Computed properties of Pd5Mn2Sb (I4/mmm)

Pd5Mn2Sb was derived from Pd5Cu2Sb (I4/mmm) by replacing Cu by Mn.

Structure relaxed by PBEsol in our DFT code. Also run on that structure: the hybrid HSE06 (our DFT code). Relaxed separately: the machine-learned potential PET-OMat-S.

Computing times, on virtual CPUs of a shared AMD EPYC server
Method | k-points | One run
PBEsol (our DFT code) | 10×10×10 | 86 s on 1 CPU
OFR2 (VASP) | 10×10×10 | not given
r2SCAN (VASP) | 10×10×10 | not given
HSE06 (our DFT code) | 8×8×8 | 76 s on 16 CPUs
PET-OMat-S | n/a | under 1 s on 1 CPU
PBEsol+DMFT (w2dynamics) | 10×10×10 | not given
One run is the wall time to compute the 8-atom cell from scratch, at fixed geometry with those k-points, plus any analysis of its bands, orbitals and charges, which differs between methods. DMFT's k-points and times are for primitive cells, which can have fewer atoms, and one run covers its bands and all the iterations of its loop.

The formation energy's elemental references include antiferromagnetic fcc Mn. HSE06 tends to make a metal's bands too wide and its moments too large, so a GGA is often nearer to measurement. The density of states is a broadened average over interpolated bands, and can be 20% or more from the value at the Fermi level itself. Bulk Pd5Mn2Sb was computed with parallel spins. At its relaxed geometry under PBEsol, the lower of two antiparallel starts ends about 205 meV per magnetic atom lower, so the moment, gap and stability given are not the ground state's.

data_Pd5Mn2Sb
_symmetry_space_group_name_H-M 'I4/mmm'
_symmetry_Int_Tables_number 139
_cell_length_a 4.018
_cell_length_b 4.018
_cell_length_c 14.931
_cell_angle_alpha 90
_cell_angle_beta 90
_cell_angle_gamma 90
loop_
_atom_site_label
_atom_site_fract_x
_atom_site_fract_y
_atom_site_fract_z
Mn1 0 0 0.2496
Pd1 0 0 0
Pd2 0 0.5 0.134
Sb1 0 0 0.5

At 0 K, PBEsol finds no imaginary vibration at the zone centre.

Formation energy (eV/atom): PBEsol gives −0.255, PET-OMat-S gives −0.313
Spin moment per atom (μB): PBEsol gives 1.07, HSE06 gives 1.18
Volume per atom (Å³): PBEsol gives 15.06, PET-OMat-S gives 15.85
Bulk modulus (GPa): PBEsol gives 165, PET-OMat-S gives 123
Density of states at E_F (states/eV per atom): PBEsol gives 0.51, HSE06 gives 0.27

It has no band gap in PBEsol, and the states at the Fermi level are mainly Pd d and Mn d. It has none in HSE06 either. r2SCAN in the program VASP disagrees on the formation energy, giving −0.439 eV/atom. Dynamical mean-field theory (PBEsol+DMFT in w2dynamics; U = 6 eV and J = 0.76 eV on Mn d; U = 5.1 eV and J = 0.7 eV on Pd d; a static U of 2 eV on Sb p) describes the paramagnet at 600 K. Such results depend on U and J, and some true Mott insulators stay metals. The paramagnet is a bad metal, in which d electrons of Mn scatter too strongly to form quasiparticles, so it has no mass enhancement. It has unscreened d moments of up to 3.9 μB.